Computed properties of RbBiRu2O6 (P4/mmm)

This crystal was modelled from KBiRu2O6 (P4/mmm; itself made from SrRuO3 by substitution) by replacing K by Rb.

The geometry is from r2SCAN (VASP, 520 eV cutoff) under symmetry constraints. Values from PBE (Quantum ESPRESSO) and the machine-learned potential MACE-MPA-0 follow a separate relaxation.

Computing times, on virtual CPUs of a shared server
Method | k-points | One run
r2SCAN (VASP) | 8×8×4 | not given
r2SCAN (GPAW) | 8×8×4 | 3.2 min on 8 CPUs
PBE (Quantum ESPRESSO) | 8×8×4 | not given
r2SCAN+rVV10 (VASP) | 8×8×4 | not given
MACE-MPA-0 | n/a | under 1 s on 1 CPU
One run is the wall time to compute the 10-atom cell from scratch, at fixed geometry with those k-points, plus any analysis of its bands, orbitals and charges, which differs between methods.

A machine-learned potential finds that this structure, once disturbed, distorts and gains at least 21 meV per atom. The density of states is a broadened average over interpolated bands, and can be 20% or more from the value at the Fermi level itself.

data_RbBiRu2O6
_symmetry_space_group_name_H-M 'P4/mmm'
_symmetry_Int_Tables_number 123
_cell_length_a 4.032
_cell_length_b 4.032
_cell_length_c 7.547
_cell_angle_alpha 90
_cell_angle_beta 90
_cell_angle_gamma 90
loop_
_atom_site_label
_atom_site_fract_x
_atom_site_fract_y
_atom_site_fract_z
O1 0 0 0
O2 0 0.5 0.2124
O3 0 0 0.5
Rb1 0.5 0.5 0.5
Ru1 0 0 0.2526
Bi1 0.5 0.5 0

At 0 K, MACE-MPA-0 finds it unstable, with imaginary vibration at the zone centre (down to 103i cm⁻¹).

Property | Method and value
Formation energy (eV/atom) | r2SCAN gives −1.226, PBE gives −1.031, MACE-MPA-0 gives −1.176
Volume per atom (Å³) | r2SCAN gives 12.27, PBE gives 12.55, MACE-MPA-0 gives 12.79
Bulk modulus (GPa) | MACE-MPA-0 gives 161
Density of states at E_F (states/eV per atom) | r2SCAN gives 0.42, PBE gives 0.49

It has no band gap in r2SCAN, and the states at the Fermi level are mainly Ru d and O p.